Relaxed structures: In2Al5AsSb6

In In2Al5AsSb6, one Al atom in 10 (site 4 of 5) was replaced by Ga or Pb. All runs used one cell of 28 atoms, in which the atoms and the lattice relaxed.

In2Al5AsSb6 (P1), relaxed in PBEsol:
28
Lattice="0.0001 -8.7572 -0.0003 9.512 -2.1894 0.0125 -3.9919 -4.3783 9.9219" pbc="T T T"
Sb 7.999 -8.757 0.211
Sb 7.999 -4.378 0.211
Al 3.45 -6.568 1.246
Al 3.45 -2.189 1.246
Sb 1.974 -8.758 1.701
Sb 1.974 -4.379 1.701
In 7.03 -8.756 2.84
In 7.03 -4.378 2.84
Sb 5.351 -10.946 3.105
Sb 5.351 -6.567 3.105
Al 1.056 -8.758 4.216
Al 1.056 -4.38 4.216
Sb -0.385 -10.948 4.683
Sb -0.385 -6.569 4.683
In 4.522 -10.945 5.77
In 4.522 -6.566 5.77
Sb 2.853 -8.755 6.16
Sb 2.853 -4.377 6.16
Al -1.279 -10.948 7.21
Al -1.279 -6.569 7.21
Sb -2.778 -8.758 7.493
Sb -2.779 -4.38 7.493
Al 1.815 -13.136 8.605
Al 1.815 -8.757 8.606
As 0.531 -10.946 8.921
As 0.531 -6.568 8.922
Al 5.505 -10.946 9.859
Al 5.504 -6.567 9.859

Ga substituting for Al (site 4 of 5) in In2Al5AsSb6 (P1), 1 in 10, relaxed in PBEsol:
28
Lattice="0.0002 -8.752 -0.0002 9.515 -2.1882 0.013 -3.9926 -4.3757 9.9108" pbc="T T T"
Sb 8.001 -8.752 0.211
Sb 8.001 -4.375 0.202
Al 3.45 -6.566 1.251
Al 3.447 -2.186 1.25
Sb 1.969 -8.752 1.711
Sb 1.975 -4.377 1.699
In 7.035 -8.754 2.839
In 7.035 -4.372 2.833
Sb 5.352 -10.94 3.101
Sb 5.358 -6.563 3.104
Ga 1.059 -8.753 4.213
Al 1.058 -4.377 4.211
Sb -0.38 -10.933 4.672
Sb -0.379 -6.574 4.676
In 4.522 -10.937 5.764
In 4.523 -6.564 5.766
Sb 2.849 -8.75 6.146
Sb 2.855 -4.374 6.153
Al -1.277 -10.938 7.198
Al -1.277 -6.569 7.201
Sb -2.78 -8.753 7.484
Sb -2.774 -4.377 7.483
Al 1.815 -13.128 8.596
Al 1.809 -8.752 8.593
As 0.529 -10.941 8.914
As 0.53 -6.562 8.915
Al 5.507 -10.94 9.849
Al 5.508 -6.562 9.851

Pb substituting for Al (site 4 of 5) in In2Al5AsSb6 (P1), 1 in 10, relaxed in PBEsol:
28
Lattice="-0.0087 -8.8287 -0.0012 9.5803 -2.1977 -0.0048 -4.0439 -4.417 10.041" pbc="T T T"
Sb 8.046 -8.798 0.211
Sb 8.051 -4.42 0.236
Al 3.473 -6.592 1.195
Al 3.521 -2.239 1.215
Sb 2.056 -8.839 1.47
Sb 1.981 -4.404 1.702
In 7.022 -8.792 2.833
In 7.024 -4.437 2.853
Sb 5.382 -11.025 3.13
Sb 5.317 -6.617 3.109
Pb 1.027 -8.827 4.244
Al 1.101 -4.413 4.25
Sb -0.539 -11.234 4.797
Sb -0.542 -6.417 4.788
In 4.576 -11.076 5.822
In 4.571 -6.582 5.81
Sb 2.861 -4.41 6.235
Sb 3.025 -8.83 6.366
Al -1.331 -6.598 7.35
Al -1.31 -11.056 7.36
Sb -2.796 -8.837 7.59
Sb -2.842 -4.399 7.62
Al 1.804 -13.241 8.705
Al 1.821 -8.831 8.726
As 0.548 -11.023 9.012
As 0.544 -6.631 9.002
Al 5.524 -11.023 9.946
Al 5.455 -6.617 9.935
